Relaxed structures: In5P2As3

One point defect at a time was put into In5P2As3: P-on-In antisite (site 2 of 5); In vacancy (site 5 of 5). The perfect cell has 30 atoms. Its lattice was held, and the atoms relaxed.

In5P2As3 (Cm), relaxed in r2SCAN (VASP):
{"group": "Cm", "cell": {"a": 14.135, "b": 4.263, "c": 10.436, "beta": 119.55}, "sites": [["As", "2a", 0.0997, 0.5, 0.4021], ["As", "2a", 0.3997, 0, 0.5972], ["As", "2a", 0.4998, 0.5, 0.9995], ["In", "2a", 0.0039, 0, 0.7493], ["In", "2a", 0.1038, 0.5, 0.152], ["In", "2a", 0.2002, 0, 0.558], ["In", "2a", 0.2971, 0.5, 0.9496], ["In", "2a", 0.3949, 0, 0.3411], ["P", "2a", 0.2018, 0, 0.8046], ["P", "2a", 0.2991, 0.5, 0.1967]]}

In5P2As3 (Cm), relaxed in PBEsol (VASP):
{"group": "Cm", "cell": {"a": 14.086, "b": 4.249, "c": 10.399, "beta": 119.56}, "sites": [["As", "2a", 0.0996, 0.5, 0.402], ["As", "2a", 0.3994, 0, 0.5967], ["As", "2a", 0.4996, 0.5, 0.9992], ["In", "2a", 0.0042, 0, 0.7495], ["In", "2a", 0.1043, 0.5, 0.1523], ["In", "2a", 0.2004, 0, 0.5588], ["In", "2a", 0.297, 0.5, 0.9496], ["In", "2a", 0.3946, 0, 0.3406], ["P", "2a", 0.2018, 0, 0.8048], ["P", "2a", 0.2991, 0.5, 0.1965]]}

A neutral P-on-In antisite (site 2 of 5) in In5P2As3 (Cm), 30-atom cell, relaxed in r2SCAN (VASP):
30
Lattice="7.0673 -6.3952 -0.0025 7.0673 6.3952 -0.0025 -5.1431 0 9.0807" pbc="T T T"
As 7.041 2.132 0.032
In 9.667 -2.133 0.483
In 2.6 0.001 0.486
In 9.663 2.132 0.465
P 3.234 -2.136 1.78
P 10.301 0.004 1.777
P 3.151 2.132 1.88
In 5.757 -2.138 2.261
In 12.824 0.006 2.258
In 5.696 2.132 2.316
As 6.525 -4.263 3.663
As 6.412 -0.012 3.666
As 6.412 4.275 3.666
In 1.967 -2.113 4.003
In 9.035 -0.019 4.001
P 1.979 2.132 3.987
As 2.602 -4.263 5.41
As 2.556 0.098 5.367
As 2.556 4.166 5.367
In 5.187 -4.263 5.976
In 5.15 0.011 5.985
In 5.15 4.252 5.985
P 5.756 -2.132 7.303
P -1.311 0.001 7.305
P 5.77 2.132 7.302
In 1.244 -4.263 7.68
In 1.223 0.029 7.679
In 1.223 4.234 7.679
As 1.928 -2.119 9.049
As 1.928 6.383 9.049

A neutral P-on-In antisite (site 2 of 5) in In5P2As3 (Cm), 30-atom cell, relaxed in PBEsol (VASP):
30
Lattice="7.0429 -6.3731 -0.0033 7.0429 6.3731 -0.0033 -5.1264 0 9.0476" pbc="T T T"
As 7.008 2.124 0.042
In 9.634 -2.122 0.486
In 2.591 -0.003 0.489
In 9.627 2.124 0.466
P 3.232 -2.131 1.773
P 10.274 0.007 1.77
P 3.122 2.124 1.886
In 5.746 -2.13 2.246
In 12.789 0.006 2.243
In 5.663 2.124 2.319
As 6.534 -4.249 3.65
As 6.388 -0.014 3.657
As 6.388 4.263 3.657
In 1.963 -2.106 3.982
In 9.006 -0.019 3.979
P 1.974 2.124 3.968
As 2.538 0.112 5.335
As 2.538 4.137 5.335
As 2.601 -4.249 5.384
In 5.179 -4.249 5.956
In 5.127 0.013 5.969
In 5.127 4.235 5.969
P 5.729 -2.124 7.279
P -1.314 0 7.283
P 5.748 2.124 7.28
In 1.238 -4.249 7.644
In 1.21 0.036 7.646
In 1.21 4.212 7.646
As 1.922 -2.108 9.004
As 1.922 6.357 9.004

A neutral In vacancy (site 5 of 5) in In5P2As3 (Cm), 30-atom cell, spin-polarized, relaxed in r2SCAN (VASP):
29
Lattice="7.0673 -6.3952 -0.0025 7.0673 6.3952 -0.0025 -5.1431 0 9.0807" pbc="T T T"
As 7.081 -2.126 0.008
As 0.014 -0.005 0.011
As 6.946 2.132 0.279
In 9.711 -2.09 0.441
In 2.644 -0.041 0.443
In 9.587 2.132 0.458
P 3.152 2.132 1.734
P 3.228 -2.148 1.796
P 10.295 0.016 1.793
In 5.749 -2.043 2.299
In 5.749 6.307 2.299
As 6.362 0.257 3.504
As 6.362 4.006 3.504
As 6.429 -4.263 3.649
In 1.874 -2.139 4.006
In 8.942 0.007 4.003
In 1.997 2.132 4.023
As 2.597 -4.263 5.429
As 2.597 -0.003 5.45
As 2.597 4.267 5.45
In 5.224 0.013 5.894
In 5.224 4.25 5.894
In 5.186 -4.263 5.997
P 5.82 -2.111 7.269
P -1.247 -0.021 7.272
P 5.75 2.132 7.29
In 1.223 -4.263 7.697
In 1.282 0.089 7.771
In 1.282 4.175 7.771

A neutral In vacancy (site 5 of 5) in In5P2As3 (Cm), 30-atom cell, spin-polarized, relaxed in PBEsol (VASP):
29
Lattice="7.0429 -6.3731 -0.0033 7.0429 6.3731 -0.0033 -5.1264 0 9.0476" pbc="T T T"
As 7.069 -2.118 0.015
As 0.026 -0.006 0.018
As 6.87 2.124 0.379
In 9.695 -2.192 0.498
In 2.652 0.068 0.501
In 9.53 2.124 0.462
P 3.194 -2.123 1.778
P 10.237 -0.001 1.775
P 3.508 2.124 1.777
In 5.704 -2.019 2.292
In 5.704 6.268 2.292
As 6.314 0.334 3.439
As 6.314 3.915 3.439
As 6.426 -4.249 3.61
In 2.042 2.124 3.873
In 1.842 -2.119 3.988
In 8.885 -0.005 3.985
As 2.582 -4.249 5.403
As 2.557 0.023 5.421
As 2.557 4.226 5.421
In 5.182 0.007 5.852
In 5.182 4.241 5.852
In 5.175 -4.249 5.97
P 5.786 -2.101 7.248
P -1.257 -0.024 7.251
P 5.702 2.124 7.256
In 1.19 -4.249 7.679
In 1.26 0.109 7.76
In 1.26 4.139 7.76
